Ti3NbFe (C2/m)

The starting structure is a calculated one from the Alexandria database (agm005834683).

We optimised the atoms and lattice with plane-wave r2SCAN in VASP, keeping the symmetry. For comparison we relaxed it with PBEsol (VASP) and the machine-learned potential MACE-MPA-0.

Computing times, on virtual CPUs of a shared Intel Xeon server
Method | k-points | One run
r2SCAN (VASP) | 10×5×10 | not given
r2SCAN (GPAW) | 10×5×10 | 35 min on 8 CPUs
PBEsol (VASP) | 10×5×10 | not given
OFR2 (VASP) | 10×5×10 | not given
MACE-MPA-0 | n/a | under 1 s on 1 CPU
One run is the wall time to compute the 10-atom cell from scratch, at fixed geometry with those k-points, plus any analysis of its bands, orbitals and charges, which differs between methods.

The properties listed below are for a state with no moment on Fe. The density of states is a broadened average over interpolated bands, and can be 20% or more from the value at the Fermi level itself.

Property | r2SCAN | PBEsol | MACE-MPA-0
Formation energy (eV/atom) | −0.034 | −0.142 | −0.114
Volume per atom (Å³) | 15.52 | 14.98 | 15.63
Bulk modulus (GPa) | n/a | n/a | 142
Density of states at E_F (states/eV per atom) | 0.97 | 1.03 | n/a

It has no band gap in r2SCAN.

At 0 K, MACE-MPA-0 finds no imaginary vibration in a supercell of 80 atoms.

data_Ti3NbFe
_symmetry_space_group_name_H-M 'C2/m'
_symmetry_Int_Tables_number 12
_cell_length_a 15.732
_cell_length_b 2.994
_cell_length_c 6.758
_cell_angle_alpha 90
_cell_angle_beta 102.76
_cell_angle_gamma 90
loop_
_atom_site_label
_atom_site_fract_x
_atom_site_fract_y
_atom_site_fract_z
Ti1 0.002 0 0.214
Ti2 0.8123 0 0.1196
Ti3 0.1991 0 0.3239
Fe1 0.5979 0 0.0543
Nb1 0.4006 0 0.4523